Computed properties of MgZnSn4O6 (P4mm)

This crystal was modelled from MgCdSn4O6 (P4mm; itself made from SnO by substitution) by replacing Cd by Zn.

The geometry is from rev-vdW-DF2 (VASP, 520 eV cutoff) under symmetry constraints.

Computing times, on virtual CPUs of a shared server
Method | k-points | Work | Runs | Total CPU time
rev-vdW-DF2 (VASP) | 8×8×3 | 5 cells of 12 atoms, relaxed | 56 | 4.6 h
This crystal was computed as one of a series. A total includes any relaxation, mostly from another method's geometry, and further runs for band edges, spin states, other properties or references, whose cells and meshes can differ.

A machine-learned potential finds that this structure, once disturbed, distorts and gains at least 73 meV per atom.

The crystal is tetragonal (P4mm). Its primitive cell in POSCAR format:
MgZnSn4O6
1.0
3.8732 0 0
0 3.8732 0
0 0 12.7594
O Mg Zn Sn
6 1 1 4
Direct
0.5 0 0.9548
0 0.5 0.9548
0.5 0 0.3325
0 0.5 0.3325
0.5 0 0.7124
0 0.5 0.7124
0.5 0.5 0.9157
0 0 0.7566
0 0 0.0436
0.5 0.5 0.2415
0 0 0.422
0.5 0.5 0.6211

Mg has 4 O at 2.00 Å; Zn has 4 O at 2.02 Å; Sn has 4 O at 2.24 to 2.26 Å.

Property | rev-vdW-DF2
Band gap (eV) | 0.96
Formation energy (eV/atom) | −1.587
Volume per atom (Å³) | 15.95
Harmonic-mean electron mass (m_e) | 0.448
Harmonic-mean hole mass (m_e) | 0.98

In rev-vdW-DF2 the gap is indirect; the valence edge is mainly O p and Sn s; the conduction edge is mainly Sn p.